HfNbTi2O8 (P422)

This crystal was built from HfZrTi2O8 (P222; itself made from HfO2 by substitution) by replacing Zr by Nb.

VASP relaxed the cell in PBEsol, with PBE PAW potentials (O, Ti_sv, Nb_sv, Hf_pv), a 520 eV cutoff, Gaussian smearing of 0.1 eV. A copy was also relaxed with the machine-learned potential PET-OMat-S.

Computing times, on virtual CPUs of a shared server
Method | k-points | One run
PBEsol (VASP) | 6×6×6 | 5 min on 2 CPUs
revTPSS (VASP) | 6×6×6 | 4.3 min on 6 CPUs
PET-OMat-S | n/a | under 1 s on 1 CPU
One run is the wall time to compute the 12-atom cell from scratch, at fixed geometry with those k-points, plus any analysis of its bands, orbitals and charges, which differs between methods.

A machine-learned potential finds that this structure, once disturbed, distorts and gains at least 13 meV per atom. The density of states is a broadened average over interpolated bands, and can be 20% or more from the value at the Fermi level itself. The orbitals' densities at the program's own Fermi level add up to more than the PBEsol density of states. Two such values in three are over 10% too low, and some by half. PBEsol often misses the gap of magnetic compounds like this one. The spins were started parallel, and another order may lie lower.

The crystal is tetragonal (P422). Its primitive cell in POSCAR format:
HfNbTi2O8
1.0
5.0019 0 0
0 4.8379 0
0 0 5.0019
O Ti Nb Hf
8 2 1 1
Direct
0.6996 0.2593 0.6957
0.1957 0.2593 0.8004
0.3004 0.2593 0.3043
0.8043 0.2593 0.1996
0.3004 0.7407 0.6957
0.8043 0.7407 0.8004
0.6996 0.7407 0.3043
0.1957 0.7407 0.1996
0 0 0
0.5 0 0.5
0 0.5 0.5
0.5 0.5 0

At 0 K, PET-OMat-S finds it unstable against strain.

Property | Method and value
Formation energy (eV/atom) | PBEsol gives −3.098
Spin moment per atom (μB) | PBEsol gives 0.08
Volume per atom (Å³) | PBEsol gives 10.09, PET-OMat-S gives 10.50
Density of states within 0.4 eV of E_F (states/eV per atom) | PBEsol gives 0.32

It has no band gap in PBEsol, and the states at the Fermi level are mainly Ti d and Nb d.